Relaxed structures: Pb4SSe2Te

In Pb4SSe2Te, every Pb atom was replaced by Cd or Sn. Each began in the structure of Pb4SSe2Te, and the atoms and the lattice relaxed within its symmetry.

Pb4SSe2Te (P4/mmm), relaxed in PBEsol (VASP):
{"group": "P4/mmm", "cell": {"a": 4.351, "c": 12.286}, "sites": [["Pb", "1c", 0.5, 0.5, 0], ["Pb", "1d", 0.5, 0.5, 0.5], ["Pb", "2g", 0, 0, 0.2627], ["S", "1b", 0, 0, 0.5], ["Se", "2h", 0.5, 0.5, 0.2529], ["Te", "1a", 0, 0, 0]]}

Pb4SSe2Te (P4/mmm), relaxed in SG4 (VASP):
{"group": "P4/mmm", "cell": {"a": 4.34, "c": 12.253}, "sites": [["Pb", "1c", 0.5, 0.5, 0], ["Pb", "1d", 0.5, 0.5, 0.5], ["Pb", "2g", 0, 0, 0.2627], ["S", "1b", 0, 0, 0.5], ["Se", "2h", 0.5, 0.5, 0.2525], ["Te", "1a", 0, 0, 0]]}

Pb4SSe2Te (P4/mmm), relaxed in LDA (GPAW):
{"group": "P4/mmm", "cell": {"a": 4.298, "c": 12.146}, "sites": [["Pb", "1c", 0.5, 0.5, 0], ["Pb", "1d", 0.5, 0.5, 0.5], ["Pb", "2g", 0, 0, 0.2627], ["S", "1b", 0, 0, 0.5], ["Se", "2h", 0.5, 0.5, 0.2527], ["Te", "1a", 0, 0, 0]]}

Cd4SSe2Te (P4/mmm), unstable to distortion according to a learned potential, relaxed in SG4 (VASP):
{"group": "P4/mmm", "cell": {"a": 4.02, "c": 11.319}, "sites": [["Cd", "1c", 0.5, 0.5, 0], ["Cd", "1d", 0.5, 0.5, 0.5], ["Cd", "2g", 0, 0, 0.2678], ["S", "1b", 0, 0, 0.5], ["Se", "2h", 0.5, 0.5, 0.2576], ["Te", "1a", 0, 0, 0]]}

Sn4SSe2Te (P4/mmm), unstable to distortion according to a learned potential, relaxed in PBEsol (VASP):
{"group": "P4/mmm", "cell": {"a": 4.251, "c": 11.94}, "sites": [["S", "1b", 0, 0, 0.5], ["Se", "2h", 0.5, 0.5, 0.2525], ["Sn", "1c", 0.5, 0.5, 0], ["Sn", "1d", 0.5, 0.5, 0.5], ["Sn", "2g", 0, 0, 0.2633], ["Te", "1a", 0, 0, 0]]}

Sn4SSe2Te (P4/mmm), unstable to distortion according to a learned potential, relaxed in SG4 (VASP):
{"group": "P4/mmm", "cell": {"a": 4.232, "c": 11.886}, "sites": [["S", "1b", 0, 0, 0.5], ["Se", "2h", 0.5, 0.5, 0.2519], ["Sn", "1c", 0.5, 0.5, 0], ["Sn", "1d", 0.5, 0.5, 0.5], ["Sn", "2g", 0, 0, 0.2633], ["Te", "1a", 0, 0, 0]]}

Sn4SSe2Te (P4/mmm), unstable to distortion according to a learned potential, relaxed in LDA (GPAW):
{"group": "P4/mmm", "cell": {"a": 4.207, "c": 11.817}, "sites": [["S", "1b", 0, 0, 0.5], ["Se", "2h", 0.5, 0.5, 0.2525], ["Sn", "1c", 0.5, 0.5, 0], ["Sn", "1d", 0.5, 0.5, 0.5], ["Sn", "2g", 0, 0, 0.2631], ["Te", "1a", 0, 0, 0]]}

Sn4SSe2Te (P4/mmm), held on the lattice of Pb4SSe2Te, relaxed in PBEsol (VASP):
{"group": "P4/mmm", "cell": {"a": 4.351, "c": 12.286}, "sites": [["S", "1b", 0, 0, 0.5], ["Se", "2h", 0.5, 0.5, 0.2545], ["Sn", "1c", 0.5, 0.5, 0], ["Sn", "1d", 0.5, 0.5, 0.5], ["Sn", "2g", 0, 0, 0.2655], ["Te", "1a", 0, 0, 0]]}

Sn4SSe2Te (P4/mmm), held on the lattice of Pb4SSe2Te, relaxed in SG4 (VASP):
{"group": "P4/mmm", "cell": {"a": 4.34, "c": 12.252}, "sites": [["S", "1b", 0, 0, 0.5], ["Se", "2h", 0.5, 0.5, 0.254], ["Sn", "1c", 0.5, 0.5, 0], ["Sn", "1d", 0.5, 0.5, 0.5], ["Sn", "2g", 0, 0, 0.2654], ["Te", "1a", 0, 0, 0]]}
